Relaxed structures: TiCo2As2

A uniaxial stress strained TiCo2As2 along [1-100]. Positive strain is tensile. Indices refer to the conventional cell of the ordered crystal (P-3m1). The atoms and the rest of the lattice relaxed, so that the only stress is the imposed one.

TiCo2As2 (P-3m1), +0.5% uniaxial strain along [1-100], relaxed in r2SCAN (VASP):
{"group": "C2/m", "cell": {"a": 6.576, "b": 3.769, "c": 5.859, "beta": 90.1}, "sites": [["As", "4i", 0.1665, 0.5, 0.7468], ["Co", "4i", 0.166, 0.5, 0.3545], ["Ti", "2a", 0, 0, 0]]}

TiCo2As2 (P-3m1), +0.5% uniaxial strain along [1-100], relaxed in PBEsol (VASP):
{"group": "C2/m", "cell": {"a": 6.558, "b": 3.758, "c": 5.793, "beta": 90.12}, "sites": [["As", "4i", 0.1666, 0.5, 0.7489], ["Co", "4i", 0.1659, 0.5, 0.353], ["Ti", "2a", 0, 0, 0]]}

TiCo2As2 (P-3m1), +1% uniaxial strain along [1-100], relaxed in r2SCAN (VASP):
{"group": "C2/m", "cell": {"a": 6.609, "b": 3.76, "c": 5.851, "beta": 90.2}, "sites": [["As", "4i", 0.1664, 0.5, 0.7467], ["Co", "4i", 0.1653, 0.5, 0.3541], ["Ti", "2a", 0, 0, 0]]}

TiCo2As2 (P-3m1), +1% uniaxial strain along [1-100], relaxed in PBEsol (VASP):
{"group": "C2/m", "cell": {"a": 6.59, "b": 3.749, "c": 5.785, "beta": 90.24}, "sites": [["As", "4i", 0.1665, 0.5, 0.7488], ["Co", "4i", 0.1652, 0.5, 0.3526], ["Ti", "2a", 0, 0, 0]]}

TiCo2As2 (P-3m1), +1.5% uniaxial strain along [1-100], relaxed in r2SCAN (VASP):
{"group": "C2/m", "cell": {"a": 6.642, "b": 3.752, "c": 5.844, "beta": 90.29}, "sites": [["As", "4i", 0.1663, 0.5, 0.7467], ["Co", "4i", 0.1647, 0.5, 0.3537], ["Ti", "2a", 0, 0, 0]]}

TiCo2As2 (P-3m1), +1.5% uniaxial strain along [1-100], relaxed in PBEsol (VASP):
{"group": "C2/m", "cell": {"a": 6.623, "b": 3.74, "c": 5.778, "beta": 90.36}, "sites": [["As", "4i", 0.1664, 0.5, 0.7488], ["Co", "4i", 0.1646, 0.5, 0.3521], ["Ti", "2a", 0, 0, 0]]}

TiCo2As2 (P-3m1), +1.5% uniaxial strain along [1-100], other dimensions held, relaxed in r2SCAN (VASP):
{"group": "C2/m", "cell": {"a": 6.642, "b": 3.778, "c": 5.866, "beta": 90.0}, "sites": [["As", "4i", 0.1665, 0.5, 0.2538], ["Co", "4i", 0.1651, 0.5, 0.6462], ["Ti", "2a", 0, 0, 0]]}

TiCo2As2 (P-3m1), +1.5% uniaxial strain along [1-100], other dimensions held, relaxed in PBEsol (VASP):
{"group": "C2/m", "cell": {"a": 6.623, "b": 3.767, "c": 5.801, "beta": 90.0}, "sites": [["As", "4i", 0.1667, 0.5, 0.2518], ["Co", "4i", 0.1648, 0.5, 0.6479], ["Ti", "2a", 0, 0, 0]]}
